Relaxed structures: Nb2WVS8

One point defect at a time was put into Nb2WVS8: S vacancy (site 1 of 4); S vacancy (site 3 of 4); V-on-Nb antisite (site 1 of 2). The perfect cell has 24 atoms. Its lattice was held, and the atoms relaxed.

Nb2WVS8 (Pmm2), relaxed in rVV10:
{"group": "Pmm2", "cell": {"a": 3.294, "b": 12.247, "c": 5.714}, "sites": [["Nb", "1a", 0, 0, 0.6661], ["Nb", "1c", 0.5, 0, 0.1663], ["S", "2g", 0, 0.1308, 0.3331], ["S", "2g", 0, 0.3777, 0.6723], ["S", "2h", 0.5, 0.1306, 0.833], ["S", "2h", 0.5, 0.3767, 0.1623], ["V", "1d", 0.5, 0.5, 0.8288], ["W", "1b", 0, 0.5, 0.3373]]}

A neutral S vacancy (site 1 of 4) in Nb2WVS8 (Pmm2), 24-atom cell, relaxed in rVV10:
23
Lattice="6.5884 0 0 -3.2942 0 -5.7144 0 12.2471 0" pbc="T T T"
Nb -1.63 0.021 -4.785
Nb 1.63 0.021 -4.785
S -1.66 4.598 -4.78
S 1.66 4.598 -4.78
S -1.626 7.706 -4.777
S 1.626 7.706 -4.777
W 0 6.136 -3.936
S 0 1.624 -3.816
S 3.294 1.604 -3.819
W 3.294 6.164 -3.803
S 0 10.666 -3.816
S 3.294 10.682 -3.819
Nb 0 0.023 -1.915
Nb 3.294 0.02 -1.894
S 3.294 4.62 -1.896
S 3.294 7.697 -1.858
S 0 7.079 -1.827
S 1.644 1.626 -0.965
S 4.944 1.626 -0.965
S 1.643 10.663 -0.965
S 4.946 10.663 -0.965
V 1.815 6.149 -0.877
V 4.773 6.149 -0.877

A neutral S vacancy (site 1 of 4) in Nb2WVS8 (Pmm2), 24-atom cell, relaxed in r2SCAN+D3(BJ):
23
Lattice="6.4963 0 0 -3.2481 0 -5.6487 0 12.1553 0" pbc="T T T"
Nb -1.585 0.015 -4.751
Nb 1.585 0.015 -4.751
S -1.635 4.582 -4.722
S 1.635 4.582 -4.722
S -1.601 7.64 -4.722
S 1.601 7.64 -4.722
W 0 6.098 -3.885
S 0 1.599 -3.767
S 3.248 1.556 -3.776
W 3.248 6.121 -3.761
S 0 10.589 -3.766
S 3.248 10.628 -3.777
Nb 0 0.017 -1.892
S 3.248 4.606 -1.872
Nb 3.248 0.015 -1.845
S 0 7.034 -1.804
S 3.248 7.63 -1.836
S 1.616 1.605 -0.96
S 4.88 1.605 -0.96
S 1.615 10.582 -0.96
S 4.881 10.582 -0.96
V 1.786 6.11 -0.861
V 4.71 6.11 -0.861

A neutral S vacancy (site 3 of 4) in Nb2WVS8 (Pmm2), 24-atom cell, relaxed in rVV10:
23
Lattice="6.5884 0 0 -3.2942 0 -5.7144 0 12.2471 0" pbc="T T T"
Nb -1.647 0.02 -4.757
S 1.647 4.596 -4.78
S -1.647 7.181 -4.846
S 1.647 7.686 -4.768
Nb 1.647 0.015 -4.734
S -0.004 1.621 -3.807
S 3.298 1.621 -3.807
S -0.005 10.656 -3.809
S 3.299 10.656 -3.809
W 0.089 6.129 -3.718
W 3.205 6.129 -3.718
Nb 0.02 0.014 -1.914
Nb 3.274 0.014 -1.914
S 0.003 7.697 -1.916
S 3.292 7.697 -1.916
S -0.015 4.62 -1.848
S 3.31 4.62 -1.848
V 1.647 6.171 -1.148
S 1.647 1.62 -0.944
S 4.941 1.594 -0.949
V 4.941 6.164 -0.946
S 1.647 10.657 -0.942
S 4.941 10.678 -0.948

A neutral S vacancy (site 3 of 4) in Nb2WVS8 (Pmm2), 24-atom cell, relaxed in r2SCAN+D3(BJ):
23
Lattice="6.4963 0 0 -3.2481 0 -5.6487 0 12.1553 0" pbc="T T T"
S -1.624 7.111 -4.795
Nb -1.624 0.016 -4.7
Nb 1.624 0.013 -4.651
S 1.624 4.576 -4.724
S 1.624 7.62 -4.706
S -0.009 1.602 -3.764
S 3.257 1.602 -3.764
S -0.009 10.58 -3.766
S 3.257 10.58 -3.766
W 0.088 6.087 -3.679
W 3.16 6.087 -3.679
Nb 0.04 0.012 -1.906
Nb 3.208 0.012 -1.906
S 0.002 7.631 -1.899
S 3.246 7.631 -1.899
S -0.016 4.602 -1.829
S 3.264 4.602 -1.829
V 1.624 6.131 -1.143
S 1.624 1.598 -0.925
S 4.872 1.552 -0.935
V 4.872 6.119 -0.93
S 1.624 10.584 -0.923
S 4.872 10.625 -0.934

A neutral V-on-Nb antisite (site 1 of 2) in Nb2WVS8 (Pmm2), 24-atom cell, spin-polarized, relaxed in rVV10:
{"group": "Amm2", "cell": {"a": 12.247, "b": 6.588, "c": 11.429}, "sites": [["Nb", "2a", 0, 0, 0.666], ["Nb", "4d", 0, 0.2489, 0.4172], ["S", "4c", 0.1277, 0, 0.3287], ["S", "4c", 0.1302, 0, 0.8333], ["S", "4c", 0.3776, 0, 0.664], ["S", "4c", 0.3778, 0, 0.164], ["S", "8f", 0.1276, 0.2433, 0.0856], ["S", "8f", 0.3766, 0.25, 0.4189], ["V", "2a", 0, 0, 0.1667], ["V", "4e", 0.5, 0.2498, 0.5857], ["W", "2b", 0.5, 0, 0.3317], ["W", "2b", 0.5, 0, 0.8316]]}

A neutral V-on-Nb antisite (site 1 of 2) in Nb2WVS8 (Pmm2), 24-atom cell, spin-polarized, relaxed in r2SCAN+D3(BJ) (doubtful):
{"group": "Amm2", "cell": {"a": 12.155, "b": 6.496, "c": 11.297}, "sites": [["Nb", "2a", 0, 0, 0.6666], ["Nb", "4d", 0, 0.2494, 0.417], ["S", "4c", 0.1272, 0, 0.3293], ["S", "4c", 0.1303, 0, 0.8334], ["S", "4c", 0.3779, 0, 0.6642], ["S", "4c", 0.378, 0, 0.1642], ["S", "8f", 0.1271, 0.2441, 0.0854], ["S", "8f", 0.3776, 0.25, 0.9183], ["V", "2a", 0, 0, 0.1669], ["V", "4e", 0.5, 0.25, 0.5867], ["W", "2b", 0.5, 0, 0.331], ["W", "2b", 0.5, 0, 0.8309]]}
